Relaxed structures: AgAuP2O4

In AgAuP2O4, a fraction x of the P atoms was replaced by As. Every composition used one cell of 16 atoms with 4 of these sites, and the atoms and the lattice relaxed.

AgAuP2O4 (Pm), relaxed in r2SCAN+D3(BJ) (VASP):
{"group": "Pm", "cell": {"a": 5.289, "b": 2.732, "c": 16.393, "beta": 91.76}, "sites": [["Ag", "1a", 0.4036, 0, 0.4978], ["Ag", "1a", 0.8537, 0, 0.2486], ["Au", "1a", 0.0844, 0, 0.9978], ["Au", "1a", 0.2094, 0, 0.747], ["O", "1a", 0.2339, 0, 0.2143], ["O", "1a", 0.4704, 0, 0.9702], ["O", "1a", 0.5954, 0, 0.7177], ["O", "1a", 0.7864, 0, 0.462], ["O", "1b", 0.3682, 0.5, 0.3383], ["O", "1b", 0.6374, 0.5, 0.0901], ["O", "1b", 0.759, 0.5, 0.8376], ["O", "1b", 0.9166, 0.5, 0.5861], ["P", "1a", 0.433, 0, 0.2817], ["P", "1a", 0.6826, 0, 0.0331], ["P", "1a", 0.8058, 0, 0.7815], ["P", "1a", 0.9823, 0, 0.5306]]}

AgAuP2O4 (Pm), relaxed in rev-vdW-DF2 (VASP):
{"group": "Pm", "cell": {"a": 5.315, "b": 2.754, "c": 16.712, "beta": 92.22}, "sites": [["Ag", "1a", 0.4082, 0, 0.4976], ["Ag", "1a", 0.8484, 0, 0.2482], ["Au", "1a", 0.0848, 0, 0.9975], ["Au", "1a", 0.2113, 0, 0.7477], ["O", "1a", 0.2267, 0, 0.2142], ["O", "1a", 0.4688, 0, 0.9695], ["O", "1a", 0.5952, 0, 0.718], ["O", "1a", 0.7889, 0, 0.4631], ["O", "1b", 0.3638, 0.5, 0.3379], ["O", "1b", 0.6365, 0.5, 0.0895], ["O", "1b", 0.7598, 0.5, 0.838], ["O", "1b", 0.9238, 0.5, 0.5867], ["P", "1a", 0.4282, 0, 0.2813], ["P", "1a", 0.6825, 0, 0.0325], ["P", "1a", 0.8073, 0, 0.7817], ["P", "1a", 0.9882, 0, 0.531]]}

Ag2Au2AsP3O8 (Pm), relaxed in rev-vdW-DF2 (VASP):
{"group": "Pm", "cell": {"a": 5.363, "b": 2.798, "c": 16.715, "beta": 96.64}, "sites": [["Ag", "1a", 0.3874, 0, 0.499], ["Ag", "1a", 0.726, 0, 0.2504], ["As", "1a", 0.7619, 0, 0.0327], ["Au", "1a", 0.1692, 0, 0.9942], ["Au", "1a", 0.2663, 0, 0.7467], ["O", "1a", 0.0977, 0, 0.2168], ["O", "1a", 0.5206, 0, 0.9559], ["O", "1a", 0.6422, 0, 0.7184], ["O", "1a", 0.7578, 0, 0.4646], ["O", "1b", 0.2681, 0.5, 0.3398], ["O", "1b", 0.688, 0.5, 0.0966], ["O", "1b", 0.8429, 0.5, 0.837], ["O", "1b", 0.9288, 0.5, 0.5872], ["P", "1a", 0.3166, 0, 0.2833], ["P", "1a", 0.8726, 0, 0.7805], ["P", "1a", 0.9759, 0, 0.5315]]}

AgAuAsPO4 (Pm), relaxed in rev-vdW-DF2 (VASP):
{"group": "Pm", "cell": {"a": 5.401, "b": 2.847, "c": 16.481, "beta": 96.91}, "sites": [["Ag", "1a", 0.4712, 0, 0.4925], ["Ag", "1a", 0.7243, 0, 0.2558], ["As", "1a", 0.0463, 0, 0.5263], ["As", "1a", 0.7427, 0, 0.035], ["Au", "1a", 0.148, 0, 0.9963], ["Au", "1a", 0.229, 0, 0.7503], ["O", "1a", 0.0909, 0, 0.2186], ["O", "1a", 0.4979, 0, 0.9584], ["O", "1a", 0.6033, 0, 0.7201], ["O", "1a", 0.8162, 0, 0.4456], ["O", "1b", 0.2663, 0.5, 0.3418], ["O", "1b", 0.6741, 0.5, 0.0993], ["O", "1b", 0.8065, 0.5, 0.8388], ["O", "1b", 0.9577, 0.5, 0.5882], ["P", "1a", 0.3125, 0, 0.2847], ["P", "1a", 0.8351, 0, 0.7827]]}

Ag2Au2As3PO8 (Pm), relaxed in rev-vdW-DF2 (VASP):
{"group": "Pm", "cell": {"a": 5.462, "b": 2.899, "c": 15.553, "beta": 94.67}, "sites": [["Ag", "1a", 0.445, 0, 0.4901], ["Ag", "1a", 0.8198, 0, 0.2796], ["As", "1a", 0.0143, 0, 0.5229], ["As", "1a", 0.3648, 0, 0.275], ["As", "1a", 0.7273, 0, 0.0421], ["Au", "1a", 0.1359, 0, 0.0025], ["Au", "1a", 0.2292, 0, 0.7477], ["O", "1a", 0.1264, 0, 0.1979], ["O", "1a", 0.4887, 0, 0.9633], ["O", "1a", 0.6054, 0, 0.7176], ["O", "1a", 0.7952, 0, 0.4367], ["O", "1b", 0.2714, 0.5, 0.3443], ["O", "1b", 0.6553, 0.5, 0.1099], ["O", "1b", 0.8027, 0.5, 0.8392], ["O", "1b", 0.9081, 0.5, 0.5841], ["P", "1a", 0.8325, 0, 0.7815]]}

AgAuAs2O4 (Pm), relaxed in rev-vdW-DF2 (VASP):
{"group": "Pm", "cell": {"a": 5.53, "b": 2.959, "c": 15.24, "beta": 96.76}, "sites": [["Ag", "1a", 0.491, 0, 0.506], ["Ag", "1a", 0.8106, 0, 0.277], ["As", "1a", 0.05, 0, 0.5217], ["As", "1a", 0.3628, 0, 0.282], ["As", "1a", 0.7005, 0, 0.0411], ["As", "1a", 0.8364, 0, 0.7757], ["Au", "1a", 0.1059, 0, 0.0036], ["Au", "1a", 0.2453, 0, 0.7417], ["O", "1a", 0.1203, 0, 0.2023], ["O", "1a", 0.451, 0, 0.9625], ["O", "1a", 0.5872, 0, 0.6957], ["O", "1a", 0.8155, 0, 0.4373], ["O", "1b", 0.2818, 0.5, 0.3517], ["O", "1b", 0.6401, 0.5, 0.1096], ["O", "1b", 0.7719, 0.5, 0.8418], ["O", "1b", 0.9517, 0.5, 0.5846]]}
